Relaxed structures: Co

Films of Co with (0001) faces were cut to different thicknesses. Each has the bulk's composition, and bare surfaces. The in-plane lattice was held at the bulk's, and all atoms relaxed.

Co (P63/mmc), spin-polarized, relaxed in PBEsol (GPAW):
{"group": "P6_3/mmc", "cell": {"a": 2.463, "c": 7.975}, "sites": [["Co", "2a", 0, 0, 0], ["Co", "2c", "1/3", "2/3", 0.25]]}

The (0001) surface of Co (P63/mmc), 4.0 Å film, spin-polarized, relaxed in PBEsol (GPAW):
2
Lattice="2.4638 0 0 -1.2319 2.1337 0 0 0 14.9899" pbc="T T F"
Co 1.232 0.711 6.547
Co 0 0 8.443

The (0001) surface of Co (P63/mmc), 6.0 Å film, spin-polarized, relaxed in PBEsol (GPAW):
3
Lattice="2.4638 0 0 -1.2319 2.1337 0 0 0 16.9798" pbc="T T F"
Co 1.232 0.711 6.514
Co 0 0 8.49
Co 0 1.422 10.465

The (0001) surface of Co (P63/mmc), 9.9 Å film, spin-polarized, relaxed in PBEsol (GPAW):
5
Lattice="2.4638 0 0 -1.2319 2.1337 0 0 0 20.9596" pbc="T T F"
Co 1.232 0.711 6.511
Co 0 0 8.466
Co 0 1.422 10.48
Co 0 0 12.494
Co 1.232 0.711 14.449

The (0001) surface of Co (P63/mmc), 13.9 Å film, spin-polarized, relaxed in PBEsol (GPAW):
7
Lattice="2.4638 0 0 -1.2319 2.1337 0 0 0 24.9393" pbc="T T F"
Co 1.232 0.711 6.501
Co 0 0 8.452
Co 0 1.422 10.477
Co 0 0 12.47
Co 1.232 0.711 14.462
Co 0 0 16.488
Co 0 1.422 18.439
